Tetragonal Sr2MoWO8 from first principles

Sr2MoWO8 was modelled from BaWO4 (C2/c) by replacing 50% of the W by Mo in an ordered pattern, then replacing Ba by Sr.

How was it computed?
The geometry is from PBE (Quantum ESPRESSO, 80 Ry cutoff) under symmetry constraints. Single-point runs followed with the hybrid HSE06@PBE (GPAW) and mBJ (VASP). Values from the machine-learned potential PET-MAD-S 1.6 follow a separate relaxation.

Computing times, on virtual CPUs of a shared server
Method | k-points | One run
PBE (Quantum ESPRESSO) | 5×5×5 | 2.7 min on 4 CPUs
mBJ (VASP) | 5×5×5 | not given
HSE06@PBE (GPAW) | 3×3×3 | not given
PET-MAD-S 1.6 | n/a | under 1 s on 1 CPU
One run is the wall time to compute the 12-atom cell from scratch, at fixed geometry with those k-points, plus any analysis of its bands, orbitals and charges, which differs between methods.

Spin-orbit coupling is left out of the properties listed below, though the crystal holds W.

What does the calculation predict?
Property | Method and value
Band gap (eV) | PBE gives 3.91, HSE06@PBE gives 5.74, mBJ gives 4.52
Formation energy (eV/atom) | PBE gives −2.619
Volume per atom (Å³) | PBE gives 15.11, PET-MAD-S 1.6 gives 14.62
Bulk modulus (GPa) | PET-MAD-S 1.6 gives 75
Harmonic-mean hole mass (m_e) | PBE gives 2.70

In PBE the gap is direct; the valence edge is mainly O p; the conduction edge is mainly Mo d.

What is known of its stability?
At 0 K, PET-MAD-S 1.6 finds no imaginary vibration in a supercell of 48 atoms.

Where are the atoms?
data_Sr2MoWO8
_symmetry_space_group_name_H-M 'I-4'
_symmetry_Int_Tables_number 82
_cell_length_a 5.468
_cell_length_b 5.468
_cell_length_c 12.127
_cell_angle_alpha 90
_cell_angle_beta 90
_cell_angle_gamma 90
loop_
_atom_site_label
_atom_site_fract_x
_atom_site_fract_y
_atom_site_fract_z
O1 0.2615 0.1359 0.1686
O2 0.1362 0.2357 0.4189
Sr1 0 0 0
Sr2 0 0.5 0.25
Mo1 0 0 0.5
W1 0.5 0 0.25

Sr has 8 O at 2.60 to 2.65 Å; Mo has 4 O at 1.78 Å; W has 4 O at 1.80 Å.